Computed properties of HfZr2SiS8 (Pmm2)

This crystal was modelled from HfZr2TiO8 (Pmm2; itself made from ZrO2 by substitution) by replacing O by S, then replacing Ti by Si.

How was it computed?
The geometry is from PBEsol (VASP, 500 eV cutoff) under symmetry constraints.

Computing times, on virtual CPUs of a shared server
Method | k-points | One run
PBEsol (VASP) | 7×5×4 | 4.3 min on 2 CPUs
SCAN (VASP) | 7×5×4 | 6.4 min on 4 CPUs
One run is the wall time to compute the 12-atom cell from scratch, at fixed geometry with those k-points, plus any analysis of its bands, orbitals and charges, which differs between methods.

A machine-learned potential finds that this structure, once disturbed, distorts and gains at least 303 meV per atom. The density of states is a broadened average over interpolated bands, and can be 20% or more from the value at the Fermi level itself. The formation energy's elemental references include the S8 molecule.

Where are the atoms?
The crystal is orthorhombic (Pmm2). Its primitive cell in JSON:
{"lattice_angstrom": [[4.5824, 0.0, 0.0], [0.0, 6.1484, 0.0], [0.0, 0.0, 7.988]], "species": ["S", "S", "S", "S", "S", "S", "S", "S", "Si", "Zr", "Zr", "Hf"], "fractional": [[0.0, 0.2631, 0.2529], [0.0, 0.7282, 0.7475], [0.0, 0.2718, 0.7475], [0.0, 0.7369, 0.2529], [0.5, 0.7602, 0.986], [0.5, 0.2356, 0.5139], [0.5, 0.7644, 0.5139], [0.5, 0.2398, 0.986], [0.5, 0.5, 0.7515], [0.0, 0.0, 0.9841], [0.5, 0.5, 0.2505], [0.0, 0.0, 0.5135]]}

What does the calculation predict?
Method | Formation energy (eV/atom) | Volume per atom (Å³) | Density of states within 0.4 eV of E_F (states/eV per atom)
PBEsol | −0.970 | 18.75 | 0.33

It has no band gap in PBEsol, and the states at the Fermi level are mainly S p. The machine-learned potential SevenNet-0 has no result, as it relaxes the parent to another structure.